Relaxed structures: BiRuO3

Superlattices of BiRuO3 and BiFeO3 were built with (0001) interfaces. Each has n planes of Ru and then n of Fe, and n was varied. Indices refer to the conventional cell of the ordered crystal (R3c). Each stands free: its atoms and lattice relaxed, so the two kinds of layer share one in-plane lattice. The two pure crystals are given unstrained, in the same structure.

Bi2FeRuO6 (R3), 1 + 1 superlattice, spin-polarized, relaxed in PBEsol (VASP):
{"group": "R3", "cell": {"a": 5.618, "c": 13.291}, "sites": [["Bi", "3a", 0, 0, 0.0092], ["Bi", "3a", 0, 0, 0.512], ["Fe", "3a", 0, 0, 0.7759], ["O", "9b", 0.0167, 0.4282, 0.0424], ["O", "9b", 0.0222, 0.5962, 0.5464], ["Ru", "3a", 0, 0, 0.2828]]}
